Computed properties of Pt2CdCoO4 (P2/m)

Pt2CdCoO4 was modelled from Pt2HgCoO4 (P2/m; itself made from PtCoO2 by substitution) by replacing Hg by Cd.

Method
Structure relaxed by PBEsol in a DFT program. Relaxed separately: the machine-learned potential MACE-MPA-0.

Computing times, on virtual CPUs of a shared Intel Xeon (Granite Rapids) server
Method | k-points | One run
PBEsol | 7×13×6 | 2 min on 1 CPU
r2SCAN | 7×13×6 | 2.6 min on 1 CPU
MACE-MPA-0 | n/a | under 1 s on 1 CPU
One run is the wall time to compute the 8-atom cell from scratch, at fixed geometry with those k-points, plus any analysis of its bands, orbitals and charges, which differs between methods.

The density of states is a broadened average over interpolated bands, and can be 20% or more from the value at the Fermi level itself. The orbitals' densities at the program's own Fermi level add up to more than the PBEsol density of states. Two such values in three are over 10% too low, and some by half. The properties listed below are for a state with no moment on Co. The k-mesh alone can make changes of about 3% in the density of states, so its trend here is hardly resolved. A review of the runs doubts the density of states, as the average over energy may be far from the value at the Fermi level itself, and can even change the other way.

Structure
The crystal is monoclinic, P2/m (No. 10), with a = 5.480 Å, b = 2.855 Å, c = 6.332 Å, β = 108.5°. Its sites are O 2m (0.078, 0, 0.330), 2n (0.664, 1/2, 0.318); Co 1f (0, 1/2, 1/2); Pt 1a (0, 0, 0), 1e (1/2, 1/2, 0); Cd 1g (1/2, 0, 1/2).

Properties
Formation energy (eV/atom): PBEsol gives −0.668
Volume per atom (Å³): PBEsol gives 11.75, MACE-MPA-0 gives 12.43
Bulk modulus (GPa): MACE-MPA-0 gives 129
Density of states at E_F (states/eV per atom): PBEsol gives 0.58

It has no band gap in PBEsol, and the states at the Fermi level are mainly Pt d, Co d and O p.

Stability
At 0 K, MACE-MPA-0 finds no imaginary vibration in a supercell of 32 atoms.